Relaxed structures: SiO2

Biaxial strain was applied to SiO2 in the (100) plane. Positive strain is tensile. The atoms and the rest of the lattice relaxed, so that the only stress is the imposed one.

SiO2 (P21/c), -0.75% biaxial strain in the (100) plane, relaxed in PBEsol (doubtful):
{"group": "P2_1/c", "cell": {"a": 14.018, "b": 4.994, "c": 17.308, "beta": 105.77}, "sites": [["O", "4e", 0.0131, 0.2269, 0.2321], ["O", "4e", 0.0748, 0.6575, 0.6525], ["O", "4e", 0.1143, 0.0705, 0.8733], ["O", "4e", 0.2094, 0.6118, 0.0952], ["O", "4e", 0.2356, 0.1133, 0.1475], ["O", "4e", 0.248, 0.2398, 0.0017], ["O", "4e", 0.2504, 0.0887, 0.3573], ["O", "4e", 0.2509, 0.7152, 0.2502], ["O", "4e", 0.3013, 0.5885, 0.4035], ["O", "4e", 0.388, 0.1123, 0.6285], ["O", "4e", 0.4215, 0.6131, 0.8478], ["O", "4e", 0.4963, 0.7442, 0.227], ["Si", "4e", 0.0099, 0.0717, 0.8048], ["Si", "4e", 0.1924, 0.6773, 0.6612], ["Si", "4e", 0.2286, 0.16, 0.9089], ["Si", "4e", 0.2704, 0.163, 0.5933], ["Si", "4e", 0.3064, 0.6778, 0.8399], ["Si", "4e", 0.4915, 0.0628, 0.6955]]}

SiO2 (P21/c), -1.5% biaxial strain in the (100) plane, relaxed in PBEsol (doubtful):
{"group": "P2_1/c", "cell": {"a": 14.001, "b": 4.957, "c": 17.178, "beta": 105.9}, "sites": [["O", "4e", 0.0087, 0.238, 0.7287], ["O", "4e", 0.0761, 0.6274, 0.6526], ["O", "4e", 0.1141, 0.0599, 0.8739], ["O", "4e", 0.2042, 0.6152, 0.0934], ["O", "4e", 0.2435, 0.1166, 0.1493], ["O", "4e", 0.2486, 0.0974, 0.3541], ["O", "4e", 0.2489, 0.2439, 0.0012], ["O", "4e", 0.2505, 0.7132, 0.2497], ["O", "4e", 0.3019, 0.5969, 0.4048], ["O", "4e", 0.3877, 0.0797, 0.6267], ["O", "4e", 0.4213, 0.6046, 0.8473], ["O", "4e", 0.4993, 0.2297, 0.7736], ["Si", "4e", 0.0095, 0.0446, 0.805], ["Si", "4e", 0.1929, 0.6681, 0.6609], ["Si", "4e", 0.2284, 0.1536, 0.9084], ["Si", "4e", 0.2712, 0.1518, 0.5927], ["Si", "4e", 0.3063, 0.6717, 0.8393], ["Si", "4e", 0.4915, 0.04, 0.6951]]}

SiO2 (P21/c), -2.25% biaxial strain in the (100) plane, relaxed in PBEsol (doubtful):
{"group": "P2_1/c", "cell": {"a": 14.064, "b": 4.919, "c": 17.047, "beta": 105.68}, "sites": [["O", "4e", 0.0099, 0.2342, 0.7281], ["O", "4e", 0.0765, 0.6317, 0.6525], ["O", "4e", 0.1126, 0.0578, 0.8752], ["O", "4e", 0.2079, 0.6321, 0.0914], ["O", "4e", 0.2399, 0.1339, 0.1502], ["O", "4e", 0.2495, 0.2459, 0.0006], ["O", "4e", 0.2509, 0.1201, 0.3507], ["O", "4e", 0.2516, 0.7196, 0.2495], ["O", "4e", 0.2976, 0.6193, 0.4071], ["O", "4e", 0.3884, 0.0816, 0.6264], ["O", "4e", 0.4218, 0.6032, 0.8482], ["O", "4e", 0.4998, 0.7225, 0.725], ["Si", "4e", 0.0091, 0.0433, 0.8055], ["Si", "4e", 0.1932, 0.6594, 0.6607], ["Si", "4e", 0.2275, 0.1421, 0.9083], ["Si", "4e", 0.2717, 0.1434, 0.5922], ["Si", "4e", 0.3063, 0.6588, 0.8392], ["Si", "4e", 0.4915, 0.0365, 0.6947]]}

SiO2 (P21/c), -2.25% biaxial strain in the (100) plane, other dimensions held, relaxed in PBEsol (doubtful):
{"group": "P2_1/c", "cell": {"a": 13.941, "b": 4.919, "c": 17.047, "beta": 105.38}, "sites": [["O", "4e", 0.0124, 0.2298, 0.7288], ["O", "4e", 0.076, 0.6317, 0.6524], ["O", "4e", 0.1136, 0.0442, 0.8752], ["O", "4e", 0.208, 0.6347, 0.0902], ["O", "4e", 0.2403, 0.1365, 0.151], ["O", "4e", 0.2421, 0.0959, 0.3525], ["O", "4e", 0.2491, 0.2415, 0.0014], ["O", "4e", 0.2527, 0.7155, 0.2479], ["O", "4e", 0.3032, 0.5958, 0.4037], ["O", "4e", 0.3894, 0.0786, 0.6263], ["O", "4e", 0.4195, 0.5839, 0.8478], ["O", "4e", 0.4973, 0.7107, 0.7245], ["Si", "4e", 0.0095, 0.0373, 0.8054], ["Si", "4e", 0.1935, 0.6586, 0.6601], ["Si", "4e", 0.227, 0.1497, 0.9081], ["Si", "4e", 0.272, 0.142, 0.5923], ["Si", "4e", 0.3052, 0.6668, 0.8383], ["Si", "4e", 0.492, 0.0252, 0.6949]]}
